Relaxed structures: SnGe2

Films of SnGe2 with (100) faces were cut to different thicknesses. Hydrogen caps every broken bond. Indices refer to the conventional cell of the ordered crystal (C2/m). On the cubic axes of the simpler crystal in which Ge and Sn aren't told apart, (100) is of the type {110}. The in-plane lattice was held at the bulk's, and all atoms relaxed.

SnGe2 (C2/m), relaxed in r2SCAN (VASP):
{"group": "C2/m", "cell": {"a": 13.973, "b": 4.224, "c": 5.994, "beta": 115.16}, "sites": [["Ge", "4i", 0.0846, 0, 0.1862], ["Ge", "4i", 0.2441, 0, 0.108], ["Sn", "4i", 0.0913, 0.5, 0.4544]]}

The (100) surface of SnGe2 (C2/m), 6.3 Å film, hydrogen-capped, relaxed in r2SCAN (VASP):
10
Lattice="4.2246 0 0 0 5.9946 0 0 0 19.8765" pbc="T T F"
H 2.112 2.923 6.426
H 0 0.251 6.692
Sn 2.112 3.828 7.892
Ge 0 5.361 7.955
Ge 0 0.799 9.932
Ge 2.112 2.17 9.944
Ge 2.112 3.602 11.922
Sn 0 5.136 11.984
H 2.112 2.717 13.184
H 0 0.045 13.451

The (100) surface of SnGe2 (C2/m), 12.6 Å film, hydrogen-capped, relaxed in r2SCAN (VASP):
16
Lattice="4.2246 0 0 0 5.9946 0 0 0 26.1887" pbc="T T F"
H 2.112 2.861 6.499
H 0 0.203 6.614
Sn 2.112 3.825 7.931
Ge 0 5.361 7.908
Ge 0 0.799 9.884
Ge 2.112 2.168 9.999
Sn 0 5.15 11.95
Ge 2.112 3.583 12.023
Sn 0 0.787 14.239
Ge 2.112 2.354 14.166
Ge 2.112 3.77 16.19
Ge 0 5.138 16.305
Ge 0 0.577 18.28
Sn 2.112 2.112 18.258
H 0 5.734 19.575
H 2.112 3.076 19.689

The (100) surface of SnGe2 (C2/m), 18.9 Å film, hydrogen-capped, relaxed in r2SCAN (VASP):
22
Lattice="4.2246 0 0 0 5.9946 0 0 0 32.501" pbc="T T F"
H 2.112 2.872 6.481
H 0 0.213 6.627
Sn 2.112 3.825 7.92
Ge 0 5.359 7.914
Ge 0 0.797 9.892
Ge 2.112 2.167 9.986
Ge 2.112 3.584 12.006
Sn 0 5.152 11.964
Ge 2.112 2.355 14.145
Sn 0 0.79 14.263
Ge 2.112 3.772 16.162
Ge 0 5.134 16.339
Sn 2.112 2.122 18.238
Ge 0 0.557 18.356
Sn 2.112 3.754 20.537
Ge 0 5.322 20.495
Ge 0 0.745 22.515
Ge 2.112 2.114 22.609
Ge 2.112 3.547 24.587
Sn 0 5.081 24.581
H 2.112 2.698 25.874
H 0 0.039 26.02
